Relaxed structures: BaSr2Sc2O6

One point defect at a time was put into BaSr2Sc2O6: Sc-on-Sr antisite; Sr interstitial. The perfect cell has 33 atoms. Its lattice was held, and the atoms relaxed.

A neutral Sc-on-Sr antisite in BaSr2Sc2O6 (I4/mmm), 33-atom cell, spin-polarized, relaxed in r2SCAN (doubtful: the result may have an error that comes from the set-up or the analysis):
{"group": "Fmm2", "cell": {"a": 5.795, "b": 17.385, "c": 20.677}, "sites": [["Ba", "4a", 0, 0, 0.3331], ["Ba", "8c", 0, 0.1655, 0.835], ["O", "4a", 0, 0, 0.0392], ["O", "4a", 0, 0, 0.6345], ["O", "8b", 0.25, 0.25, 0.219], ["O", "8b", 0.25, 0.25, 0.42], ["O", "8c", 0, 0.1197, 0.1303], ["O", "8c", 0, 0.1819, 0.5376], ["O", "16e", 0.2471, 0.085, 0.7485], ["O", "16e", 0.2493, 0.0843, 0.4323], ["Sc", "4a", 0, 0, 0.1318], ["Sc", "4a", 0, 0, 0.7326], ["Sc", "4a", 0, 0, 0.9405], ["Sc", "8c", 0, 0.1609, 0.2199], ["Sc", "8c", 0, 0.1696, 0.4432], ["Sr", "4a", 0, 0, 0.513], ["Sr", "8c", 0, 0.1544, 0.6528], ["Sr", "8c", 0, 0.1667, 0.0183]]}

A neutral Sc-on-Sr antisite in BaSr2Sc2O6 (I4/mmm), 33-atom cell, spin-polarized, relaxed in PBEsol (doubtful: the result may have an error that comes from the set-up or the analysis):
{"group": "Fmm2", "cell": {"a": 5.762, "b": 17.285, "c": 20.474}, "sites": [["Ba", "4a", 0, 0, 0.3336], ["Ba", "8c", 0, 0.167, 0.8319], ["O", "4a", 0, 0, 0.0329], ["O", "4a", 0, 0, 0.6273], ["O", "8b", 0.25, 0.25, 0.2459], ["O", "8b", 0.25, 0.25, 0.4471], ["O", "8c", 0, 0.1199, 0.5361], ["O", "8c", 0, 0.1809, 0.1292], ["O", "16e", 0.2461, 0.0845, 0.9175], ["O", "16e", 0.2498, 0.0839, 0.7357], ["Sc", "4a", 0, 0, 0.5338], ["Sc", "4a", 0, 0, 0.7254], ["Sc", "4a", 0, 0, 0.935], ["Sc", "8c", 0, 0.1609, 0.4456], ["Sc", "8c", 0, 0.1692, 0.2244], ["Sr", "4a", 0, 0, 0.154], ["Sr", "8c", 0, 0.155, 0.0138], ["Sr", "8c", 0, 0.1674, 0.6487]]}

A neutral Sc-on-Sr antisite in BaSr2Sc2O6 (I4/mmm), 33-atom cell, spin-polarized, relaxed in r2SCAN+D3(BJ)-ATM (doubtful: the result may have an error that comes from the set-up or the analysis):
{"group": "Fmm2", "cell": {"a": 5.779, "b": 17.336, "c": 20.616}, "sites": [["Ba", "4a", 0, 0, 0.3332], ["Ba", "8c", 0, 0.1655, 0.8319], ["O", "4a", 0, 0, 0.0321], ["O", "4a", 0, 0, 0.6275], ["O", "8b", 0.25, 0.25, 0.2471], ["O", "8b", 0.25, 0.25, 0.4471], ["O", "8c", 0, 0.12, 0.5365], ["O", "8c", 0, 0.1819, 0.129], ["O", "16e", 0.2476, 0.085, 0.9182], ["O", "16e", 0.249, 0.0844, 0.2344], ["Sc", "4a", 0, 0, 0.5346], ["Sc", "4a", 0, 0, 0.7265], ["Sc", "4a", 0, 0, 0.9336], ["Sc", "8c", 0, 0.1611, 0.4468], ["Sc", "8c", 0, 0.1696, 0.2235], ["Sr", "4a", 0, 0, 0.1534], ["Sr", "8c", 0, 0.1543, 0.014], ["Sr", "8c", 0, 0.1666, 0.6484]]}

A neutral Sr interstitial in BaSr2Sc2O6 (I4/mmm), 33-atom cell, relaxed in r2SCAN:
34
Lattice="4.0977 4.0977 0 8.1954 -4.0977 0 -2.0488 -2.0488 -10.3383" pbc="T T T"
O 6.036 -3.992 -8.709
O -0.153 -2.068 -8.531
O 6.261 0.053 -8.497
O 1.967 -0.064 -8.293
O 4.081 -2.065 -8.18
Sc 4.086 -0.03 -8.175
Sc 8.092 -4.145 -8.077
O 8.201 -2.074 -8.135
Sc 4.152 -4.161 -7.838
Sr 6.05 -2.059 -6.583
Sr 1.921 -2.039 -6.547
Sr 2.105 1.935 -6.492
O -0.18 -0.382 -6.184
O 4.26 0.162 -6.212
O 4.501 -4.035 -6.005
O 6.55 -1.986 -4.333
O 1.869 1.666 -4.154
O 2.212 -1.886 -4.126
Sr 0.057 -0.114 -3.846
Sr 3.97 0.01 -3.792
Sr 8.099 -0.01 -3.755
Sc 6.201 -2.112 -2.501
Sc 10.141 -2.096 -2.262
O 6.13 -0.017 -2.158
O 10.25 -0.025 -2.203
Sc 6.135 2.019 -2.163
O 4.016 1.984 -2.045
O 4.213 -1.996 -1.842
O 1.896 -0.019 -1.808
O 8.085 -1.943 -1.63
Sr 6.221 -0.961 0
Ba 3.638 0.224 0
Ba 8.79 0.183 0
Ba 4.056 4.012 0

A neutral Sr interstitial in BaSr2Sc2O6 (I4/mmm), 33-atom cell, relaxed in PBEsol:
34
Lattice="4.0742 4.0742 0 8.1483 -4.0742 0 -2.0371 -2.0371 -10.2372" pbc="T T T"
O 5.999 -3.96 -8.631
O -0.159 -2.058 -8.473
O 6.217 0.051 -8.419
O 1.954 -0.062 -8.23
O 4.043 -2.053 -8.091
Sc 4.06 -0.027 -8.099
Sc 8.042 -4.122 -8.013
O 8.15 -2.063 -8.047
Sc 4.129 -4.138 -7.759
Sr 6.013 -2.05 -6.524
Sr 1.891 -2.017 -6.487
Sr 2.091 1.929 -6.427
O -0.167 -0.41 -6.128
O 4.238 0.176 -6.148
O 4.531 -4.022 -5.938
O 6.568 -1.985 -4.299
O 2.201 -1.861 -4.089
O 1.87 1.627 -4.109
Sr 0.054 -0.108 -3.81
Sr 3.928 0.02 -3.75
Sr 8.05 -0.013 -3.714
Sc 6.166 -2.101 -2.478
Sc 10.079 -2.085 -2.224
O 10.187 -0.026 -2.19
O 6.08 -0.016 -2.146
Sc 6.097 2.01 -2.139
O 3.991 1.976 -2.008
O 4.18 -1.986 -1.818
O 1.879 -0.021 -1.764
O 8.036 -1.923 -1.606
Sr 6.189 -0.957 0
Ba 3.626 0.22 0
Ba 8.742 0.183 0
Ba 4.013 4.004 0

A neutral Sr interstitial in BaSr2Sc2O6 (I4/mmm), 33-atom cell, relaxed in r2SCAN+D3(BJ)-ATM:
34
Lattice="4.0862 4.0862 0 8.1723 -4.0862 0 -2.0431 -2.0431 -10.3082" pbc="T T T"
O 6.019 -3.982 -8.686
O -0.153 -2.062 -8.507
O 6.242 0.054 -8.476
O 1.961 -0.063 -8.272
O 4.068 -2.06 -8.156
Sc 4.076 -0.029 -8.156
Sc 8.068 -4.133 -8.056
O 8.178 -2.067 -8.114
Sc 4.141 -4.148 -7.815
Sr 6.036 -2.051 -6.565
Sr 1.917 -2.031 -6.526
Sr 2.098 1.93 -6.474
O -0.179 -0.379 -6.165
O 4.25 0.16 -6.193
O 8.581 0.059 -5.985
O 6.537 -1.984 -4.323
O 2.207 -1.883 -4.115
O 1.864 1.664 -4.143
Sr 0.055 -0.113 -3.834
Sr 3.96 0.012 -3.782
Sr 8.079 -0.008 -3.743
Sc 6.184 -2.105 -2.494
Sc 10.111 -2.089 -2.252
O 6.111 -0.017 -2.153
O 10.221 -0.024 -2.194
Sc 6.119 2.014 -2.152
O 4.004 1.98 -2.036
O 4.199 -1.989 -1.832
O 1.89 -0.019 -1.801
O 8.062 -1.939 -1.622
Sr 6.198 -0.965 0
Ba 3.63 0.227 0
Ba 8.761 0.181 0
Ba 4.04 3.999 0
